Relaxed structures: CdHgOTe

Biaxial strain was applied to CdHgOTe in the (001) plane. Positive strain is tensile. The atoms and the rest of the lattice relaxed, so that the only stress is the imposed one.

CdHgOTe (P-4), relaxed in r2SCAN (VASP):
{"group": "P-4", "cell": {"a": 5.841, "c": 11.529}, "sites": [["Cd", "4h", 0.157, 0.2511, 0.1221], ["Hg", "4h", 0.2516, 0.6697, 0.3721], ["O", "1a", 0, 0, 0], ["O", "1d", 0.5, 0.5, 0.5], ["O", "2g", 0, 0.5, 0.2416], ["Te", "1b", 0, 0, 0.5], ["Te", "1c", 0.5, 0.5, 0], ["Te", "2g", 0, 0.5, 0.7563]]}

CdHgOTe (P-4), relaxed in PBEsol (VASP):
{"group": "P-4", "cell": {"a": 5.809, "c": 11.395}, "sites": [["Cd", "4h", 0.1573, 0.2523, 0.1219], ["Hg", "4h", 0.2531, 0.673, 0.3719], ["O", "1a", 0, 0, 0], ["O", "1d", 0.5, 0.5, 0.5], ["O", "2g", 0, 0.5, 0.2429], ["Te", "1b", 0, 0, 0.5], ["Te", "1c", 0.5, 0.5, 0], ["Te", "2g", 0, 0.5, 0.7581]]}

CdHgOTe (P-4), -1.5% biaxial strain in the (001) plane, relaxed in r2SCAN (VASP):
{"group": "P-4", "cell": {"a": 5.754, "c": 11.798}, "sites": [["Cd", "4h", 0.156, 0.2505, 0.1221], ["Hg", "4h", 0.2508, 0.6674, 0.3722], ["O", "1a", 0, 0, 0], ["O", "1d", 0.5, 0.5, 0.5], ["O", "2g", 0, 0.5, 0.2415], ["Te", "1b", 0, 0, 0.5], ["Te", "1c", 0.5, 0.5, 0], ["Te", "2g", 0, 0.5, 0.7556]]}

CdHgOTe (P-4), -1.5% biaxial strain in the (001) plane, relaxed in PBEsol (VASP):
{"group": "P-4", "cell": {"a": 5.721, "c": 11.677}, "sites": [["Cd", "4h", 0.1567, 0.2512, 0.1221], ["Hg", "4h", 0.2518, 0.6699, 0.3721], ["O", "1a", 0, 0, 0], ["O", "1d", 0.5, 0.5, 0.5], ["O", "2g", 0, 0.5, 0.2424], ["Te", "1b", 0, 0, 0.5], ["Te", "1c", 0.5, 0.5, 0], ["Te", "2g", 0, 0.5, 0.7567]]}

CdHgOTe (P-4), -0.75% biaxial strain in the (001) plane, relaxed in r2SCAN (VASP):
{"group": "P-4", "cell": {"a": 5.798, "c": 11.665}, "sites": [["Cd", "4h", 0.1565, 0.2508, 0.1221], ["Hg", "4h", 0.2512, 0.6686, 0.3722], ["O", "1a", 0, 0, 0], ["O", "1d", 0.5, 0.5, 0.5], ["O", "2g", 0, 0.5, 0.2415], ["Te", "1b", 0, 0, 0.5], ["Te", "1c", 0.5, 0.5, 0], ["Te", "2g", 0, 0.5, 0.7559]]}

CdHgOTe (P-4), -0.75% biaxial strain in the (001) plane, relaxed in PBEsol (VASP):
{"group": "P-4", "cell": {"a": 5.764, "c": 11.54}, "sites": [["Cd", "4h", 0.157, 0.2518, 0.122], ["Hg", "4h", 0.2524, 0.6714, 0.372], ["O", "1a", 0, 0, 0], ["O", "1d", 0.5, 0.5, 0.5], ["O", "2g", 0, 0.5, 0.2426], ["Te", "1b", 0, 0, 0.5], ["Te", "1c", 0.5, 0.5, 0], ["Te", "2g", 0, 0.5, 0.7574]]}

CdHgOTe (P-4), +0.75% biaxial strain in the (001) plane, relaxed in r2SCAN (VASP):
{"group": "P-4", "cell": {"a": 5.885, "c": 11.389}, "sites": [["Cd", "4h", 0.1575, 0.2514, 0.122], ["Hg", "4h", 0.252, 0.6709, 0.372], ["O", "1a", 0, 0, 0], ["O", "1d", 0.5, 0.5, 0.5], ["O", "2g", 0, 0.5, 0.2417], ["Te", "1b", 0, 0, 0.5], ["Te", "1c", 0.5, 0.5, 0], ["Te", "2g", 0, 0.5, 0.7567]]}

CdHgOTe (P-4), +0.75% biaxial strain in the (001) plane, relaxed in PBEsol (VASP):
{"group": "P-4", "cell": {"a": 5.851, "c": 11.257}, "sites": [["Cd", "4h", 0.1577, 0.2526, 0.1219], ["Hg", "4h", 0.2536, 0.6742, 0.3718], ["O", "1a", 0, 0, 0], ["O", "1d", 0.5, 0.5, 0.5], ["O", "2g", 0, 0.5, 0.243], ["Te", "1b", 0, 0, 0.5], ["Te", "1c", 0.5, 0.5, 0], ["Te", "2g", 0, 0.5, 0.7587]]}

CdHgOTe (P-4), +1.5% biaxial strain in the (001) plane, relaxed in r2SCAN (VASP):
{"group": "P-4", "cell": {"a": 5.929, "c": 11.246}, "sites": [["Cd", "4h", 0.1579, 0.2517, 0.122], ["Hg", "4h", 0.2524, 0.672, 0.372], ["O", "1a", 0, 0, 0], ["O", "1d", 0.5, 0.5, 0.5], ["O", "2g", 0, 0.5, 0.2418], ["Te", "1b", 0, 0, 0.5], ["Te", "1c", 0.5, 0.5, 0], ["Te", "2g", 0, 0.5, 0.7571]]}

CdHgOTe (P-4), +1.5% biaxial strain in the (001) plane, relaxed in PBEsol (VASP):
{"group": "P-4", "cell": {"a": 5.895, "c": 11.108}, "sites": [["Cd", "4h", 0.1579, 0.2531, 0.1218], ["Hg", "4h", 0.2542, 0.6756, 0.3717], ["O", "1a", 0, 0, 0], ["O", "1d", 0.5, 0.5, 0.5], ["O", "2g", 0, 0.5, 0.2433], ["Te", "1b", 0, 0, 0.5], ["Te", "1c", 0.5, 0.5, 0], ["Te", "2g", 0, 0.5, 0.7595]]}

CdHgOTe (P-4), +1.5% biaxial strain in the (001) plane, other dimensions held, relaxed in r2SCAN (VASP):
{"group": "P-4", "cell": {"a": 5.929, "c": 11.528}, "sites": [["Cd", "4h", 0.1568, 0.2518, 0.1219], ["Hg", "4h", 0.2527, 0.6717, 0.3719], ["O", "1a", 0, 0, 0], ["O", "1d", 0.5, 0.5, 0.5], ["O", "2g", 0, 0.5, 0.2413], ["Te", "1b", 0, 0, 0.5], ["Te", "1c", 0.5, 0.5, 0], ["Te", "2g", 0, 0.5, 0.7571]]}

CdHgOTe (P-4), +1.5% biaxial strain in the (001) plane, other dimensions held, relaxed in PBEsol (VASP):
{"group": "P-4", "cell": {"a": 5.895, "c": 11.4}, "sites": [["Cd", "4h", 0.1579, 0.2526, 0.1218], ["Hg", "4h", 0.2536, 0.6747, 0.3718], ["O", "1a", 0, 0, 0], ["O", "1d", 0.5, 0.5, 0.5], ["O", "2g", 0, 0.5, 0.2424], ["Te", "1b", 0, 0, 0.5], ["Te", "1c", 0.5, 0.5, 0], ["Te", "2g", 0, 0.5, 0.7584]]}
